Relaxed structures: InAs

Biaxial strain was applied to InAs in the (111) plane. Positive strain is tensile. The atoms and the rest of the lattice relaxed, so that the only stress is the imposed one.

InAs (Fm-3m), relaxed in SCAN (GPAW):
{"group": "Fm-3m", "cell": {"a": 5.663}, "sites": [["As", "4a", 0, 0, 0], ["In", "4b", 0, 0, 0.5]]}

InAs (Fm-3m), -0.8% biaxial strain in the (111) plane, relaxed in r2SCAN (VASP):
{"group": "R-3m", "cell": {"a": 3.989, "c": 9.92}, "sites": [["As", "3a", 0, 0, 0], ["In", "3b", 0, 0, 0.5]]}

InAs (Fm-3m), -0.8% biaxial strain in the (111) plane, relaxed in PBEsol (VASP):
{"group": "R-3m", "cell": {"a": 3.966, "c": 9.879}, "sites": [["As", "3a", 0, 0, 0], ["In", "3b", 0, 0, 0.5]]}

InAs (Fm-3m), -0.8% biaxial strain in the (111) plane, relaxed in LDA (GPAW):
{"group": "R-3m", "cell": {"a": 3.924, "c": 9.77}, "sites": [["As", "3a", 0, 0, 0], ["In", "3b", 0, 0, 0.5]]}

InAs (Fm-3m), -0.8% biaxial strain in the (111) plane, relaxed in SCAN (GPAW):
{"group": "R-3m", "cell": {"a": 3.973, "c": 9.884}, "sites": [["As", "3a", 0, 0, 0], ["In", "3b", 0, 0, 0.5]]}

InAs (Fm-3m), +0.8% biaxial strain in the (111) plane, relaxed in r2SCAN (VASP):
{"group": "R-3m", "cell": {"a": 4.053, "c": 9.776}, "sites": [["As", "3a", 0, 0, 0], ["In", "3b", 0, 0, 0.5]]}

InAs (Fm-3m), +0.8% biaxial strain in the (111) plane, relaxed in PBEsol (VASP):
{"group": "R-3m", "cell": {"a": 4.03, "c": 9.706}, "sites": [["As", "3a", 0, 0, 0], ["In", "3b", 0, 0, 0.5]]}

InAs (Fm-3m), +0.8% biaxial strain in the (111) plane, relaxed in LDA (GPAW):
{"group": "R-3m", "cell": {"a": 3.988, "c": 9.604}, "sites": [["As", "3a", 0, 0, 0], ["In", "3b", 0, 0, 0.5]]}

InAs (Fm-3m), +0.8% biaxial strain in the (111) plane, relaxed in SCAN (GPAW):
{"group": "R-3m", "cell": {"a": 4.037, "c": 9.734}, "sites": [["As", "3a", 0, 0, 0], ["In", "3b", 0, 0, 0.5]]}

InAs (Fm-3m), +1.6% biaxial strain in the (111) plane, relaxed in r2SCAN (VASP):
{"group": "R-3m", "cell": {"a": 4.085, "c": 9.7}, "sites": [["As", "3a", 0, 0, 0], ["In", "3b", 0, 0, 0.5]]}

InAs (Fm-3m), +1.6% biaxial strain in the (111) plane, relaxed in PBEsol (VASP):
{"group": "R-3m", "cell": {"a": 4.062, "c": 9.618}, "sites": [["As", "3a", 0, 0, 0], ["In", "3b", 0, 0, 0.5]]}

InAs (Fm-3m), +1.6% biaxial strain in the (111) plane, relaxed in LDA (GPAW):
{"group": "R-3m", "cell": {"a": 4.019, "c": 9.519}, "sites": [["As", "3a", 0, 0, 0], ["In", "3b", 0, 0, 0.5]]}

InAs (Fm-3m), +1.6% biaxial strain in the (111) plane, relaxed in SCAN (GPAW):
{"group": "R-3m", "cell": {"a": 4.069, "c": 9.657}, "sites": [["As", "3a", 0, 0, 0], ["In", "3b", 0, 0, 0.5]]}

InAs (Fm-3m), +1.6% biaxial strain in the (111) plane, other dimensions held, relaxed in r2SCAN (VASP):
{"group": "R-3m", "cell": {"a": 4.085, "c": 9.849}, "sites": [["As", "3a", 0, 0, 0], ["In", "3b", 0, 0, 0.5]]}

InAs (Fm-3m), +1.6% biaxial strain in the (111) plane, other dimensions held, relaxed in PBEsol (VASP):
{"group": "R-3m", "cell": {"a": 4.062, "c": 9.794}, "sites": [["As", "3a", 0, 0, 0], ["In", "3b", 0, 0, 0.5]]}

InAs (Fm-3m), +1.6% biaxial strain in the (111) plane, other dimensions held, relaxed in LDA (GPAW):
{"group": "R-3m", "cell": {"a": 4.019, "c": 9.69}, "sites": [["As", "3a", 0, 0, 0], ["In", "3b", 0, 0, 0.5]]}

InAs (Fm-3m), +1.6% biaxial strain in the (111) plane, other dimensions held, relaxed in SCAN (GPAW):
{"group": "R-3m", "cell": {"a": 4.069, "c": 9.809}, "sites": [["As", "3a", 0, 0, 0], ["In", "3b", 0, 0, 0.5]]}
